Crystal record: Cs3RbBr8 (Cm)

This crystal was modelled from CsBr2 (C2/m) by replacing 25% of the Cs by Rb in an ordered pattern.

Method
HSE06: hybrid DFT (our DFT code), gave the structure
r2SCAN: meta-GGA DFT (our DFT code), relaxed for itself
r2SCAN+SOC: meta-GGA DFT (our DFT code), relaxed for itself

Computing times, on virtual CPUs of a shared AMD EPYC server
Method | k-points | One run
HSE06 (our DFT code) | 3×2×3 | 64 s on 2 CPUs
r2SCAN (our DFT code) | 4×3×4 | 2.2 min on 1 CPU
r2SCAN+SOC (our DFT code) | 4×3×4 | 1.9 min on 2 CPUs
Hartree-Fock (VASP) | 2×2×2 | not given
One run is the wall time to compute the 12-atom cell from scratch, at fixed geometry with those k-points, plus any analysis of its bands, orbitals and charges, which differs between methods. Semilocal runs correct the energies, forces and stresses of HSE06 (our DFT code) for a coarse k-mesh, and a single run's time leaves them out.

The formation energy's elemental references include the Br2 molecule. The HSE06 k-mesh is coarse, which can put its gap about 0.05 eV off.

Structure
The crystal is monoclinic (Cm). Its primitive cell in POSCAR format:
Cs3RbBr8
1.0
0 6.7851 0
9.278 0 0.2026
-4.6107 -3.3926 -9.061
Br Rb Cs
8 1 3
Direct
0.6685 0.8516 0.3369
0.1585 0.3395 0.317
0.8418 0.6711 0.6836
0.3415 0.1533 0.683
0.5482 0.9574 0.0964
0.0419 0.4434 0.0838
0.9497 0.5406 0.8994
0.453 0.0454 0.906
0.8594 0.0602 0.7188
0.3611 0.5638 0.7223
0.6389 0.4407 0.2779
0.1375 0.9328 0.275

Properties
Property | HSE06 | r2SCAN | r2SCAN+SOC
Band gap (eV) | 3.08 | 2.19 | 2.14
Formation energy (eV/atom) | −1.358 | −1.503 | −1.502
Volume per atom (Å³) | 47.01 | 45.58 | 45.59

In HSE06 the gap is nearly direct in this ordered cell. Hartree-Fock typically makes a semiconductor's gap 5.9 eV too wide. Hartree-Fock in the program VASP disagrees on the band gap, giving 9.03 eV. Hartree-Fock in our DFT code has no result, as its relaxation didn't settle in 14 steps.

Stability
At 0 K, HSE06 finds no imaginary vibration at the zone centre, though PBEsol in our DFT code finds a vibration that is very soft or unstable.